Crystal record: CePtZn2 (Cmcm)

This crystal was derived from CePdIn2 (Cmcm) by replacing Pd by Pt, then replacing In by Zn.

How was it computed?
VASP relaxed the cell in PBEsol, with PBE PAW potentials (Zn, Ce, Pt), a 500 eV cutoff, Gaussian smearing of 0.1 eV. A copy was also relaxed with the machine-learned potential PET-OMat-S.

Computing times, on virtual CPUs of a shared Intel Xeon server
Method | k-points | One run
PBEsol (VASP) | 10×10×6 | 2.4 min on 8 CPUs
PET-OMat-S | n/a | under 1 s on 1 CPU
One run is the wall time to compute the 8-atom cell from scratch, at fixed geometry with those k-points, plus any analysis of its bands, orbitals and charges, which differs between methods.

The density of states is a broadened average over interpolated bands, and can be 20% or more from the value at the Fermi level itself. A review of the runs doubts the density of states, as the average over energy may be far from the value at the Fermi level itself, and can even change the other way.

Where are the atoms?
The crystal is orthorhombic (Cmcm). Its primitive cell in POSCAR format:
CePtZn2
1.0
2.1905 -4.8052 0
2.1905 4.8052 0
0 0 6.9083
Pt Zn Ce
2 4 2
Direct
0.2025 0.7975 0.25
0.7975 0.2025 0.75
0.6305 0.3695 0.0586
0.3695 0.6305 0.9414
0.3695 0.6305 0.5586
0.6305 0.3695 0.4414
0.9161 0.0839 0.25
0.0839 0.9161 0.75

What does the calculation predict?
Property | Method and value
Formation energy (eV/atom) | PBEsol gives −0.628, PET-OMat-S gives −0.683
Volume per atom (Å³) | PBEsol gives 18.18, PET-OMat-S gives 19.16
Bulk modulus (GPa) | PET-OMat-S gives 85
Density of states at E_F (states/eV per atom) | PBEsol gives 1.66

It has no band gap in PBEsol, and the states at the Fermi level are mainly Ce f.

What is known of its stability?
At 0 K, PET-OMat-S finds no imaginary vibration in a supercell of 64 atoms.